Relaxed structures: Fe7Ni

In Fe7Ni, every Ni atom was replaced by Co, Pd or Pt. Each began in the structure of Fe7Ni, and the atoms and the lattice relaxed within its symmetry.

Fe7Ni (I4/mmm), spin-polarized, relaxed in N12 (VASP):
{"group": "I4/mmm", "cell": {"a": 3.96, "c": 11.253}, "sites": [["Fe", "2a", 0, 0, 0], ["Fe", "4e", 0, 0, 0.2504], ["Fe", "8g", 0, 0.5, 0.1257], ["Ni", "2b", 0, 0, 0.5]]}

Fe7Ni (I4/mmm), spin-polarized, relaxed in LDA (our DFT code):
{"group": "I4/mmm", "cell": {"a": 3.89, "c": 11.038}, "sites": [["Fe", "2a", 0, 0, 0], ["Fe", "4e", 0, 0, 0.2501], ["Fe", "8g", 0, 0.5, 0.1267], ["Ni", "2b", 0, 0, 0.5]]}

Fe7Co (I4/mmm), spin-polarized, relaxed in N12 (VASP):
{"group": "I4/mmm", "cell": {"a": 3.961, "c": 11.205}, "sites": [["Co", "2b", 0, 0, 0.5], ["Fe", "2a", 0, 0, 0], ["Fe", "4e", 0, 0, 0.2496], ["Fe", "8g", 0, 0.5, 0.1246]]}

Fe7Co (I4/mmm), spin-polarized, relaxed in LDA (our DFT code):
{"group": "I4/mmm", "cell": {"a": 3.895, "c": 11.038}, "sites": [["Co", "2b", 0, 0, 0.5], ["Fe", "2a", 0, 0, 0], ["Fe", "4e", 0, 0, 0.2497], ["Fe", "8g", 0, 0.5, 0.1253]]}

Fe7Pd (I4/mmm), spin-polarized, relaxed in N12 (VASP):
{"group": "I4/mmm", "cell": {"a": 4.032, "c": 11.577}, "sites": [["Fe", "2a", 0, 0, 0], ["Fe", "4e", 0, 0, 0.2491], ["Fe", "8g", 0, 0.5, 0.1307], ["Pd", "2b", 0, 0, 0.5]]}

Fe7Pd (I4/mmm), spin-polarized, relaxed in LDA (our DFT code):
{"group": "I4/mmm", "cell": {"a": 3.946, "c": 11.427}, "sites": [["Fe", "2a", 0, 0, 0], ["Fe", "4e", 0, 0, 0.2492], ["Fe", "8g", 0, 0.5, 0.1327], ["Pd", "2b", 0, 0, 0.5]]}

Fe7Pt (I4/mmm), spin-polarized, relaxed in N12 (VASP):
{"group": "I4/mmm", "cell": {"a": 4.04, "c": 11.58}, "sites": [["Fe", "2a", 0, 0, 0], ["Fe", "4e", 0, 0, 0.2493], ["Fe", "8g", 0, 0.5, 0.1305], ["Pt", "2b", 0, 0, 0.5]]}

Fe7Pt (I4/mmm), spin-polarized, relaxed in LDA (our DFT code):
{"group": "I4/mmm", "cell": {"a": 3.962, "c": 11.454}, "sites": [["Fe", "2a", 0, 0, 0], ["Fe", "4e", 0, 0, 0.2497], ["Fe", "8g", 0, 0.5, 0.1329], ["Pt", "2b", 0, 0, 0.5]]}

Fe7Pd (I4/mmm), held on the lattice of Fe7Ni, spin-polarized, relaxed in PBEsol (VASP):
{"group": "I4/mmm", "cell": {"a": 3.954, "c": 11.264}, "sites": [["Fe", "2a", 0, 0, 0], ["Fe", "4e", 0, 0, 0.2492], ["Fe", "8g", 0, 0.5, 0.1316], ["Pd", "2b", 0, 0, 0.5]]}

Fe7Pd (I4/mmm), held on the lattice of Fe7Ni, spin-polarized, relaxed in N12 (VASP):
{"group": "I4/mmm", "cell": {"a": 3.96, "c": 11.252}, "sites": [["Fe", "2a", 0, 0, 0], ["Fe", "4e", 0, 0, 0.2491], ["Fe", "8g", 0, 0.5, 0.1313], ["Pd", "2b", 0, 0, 0.5]]}

Fe7Pd (I4/mmm), held on the lattice of Fe7Ni, spin-polarized, relaxed in LDA (our DFT code):
{"group": "I4/mmm", "cell": {"a": 3.891, "c": 11.043}, "sites": [["Fe", "2a", 0, 0, 0], ["Fe", "4e", 0, 0, 0.2494], ["Fe", "8g", 0, 0.5, 0.1331], ["Pd", "2b", 0, 0, 0.5]]}

Fe7Pd (I4/mmm), held on the lattice of Fe7Ni, spin-polarized, relaxed in r2SCAN (our DFT code):
{"group": "I4/mmm", "cell": {"a": 4.025, "c": 11.483}, "sites": [["Fe", "2a", 0, 0, 0], ["Fe", "4e", 0, 0, 0.2482], ["Fe", "8g", 0, 0.5, 0.1297], ["Pd", "2b", 0, 0, 0.5]]}
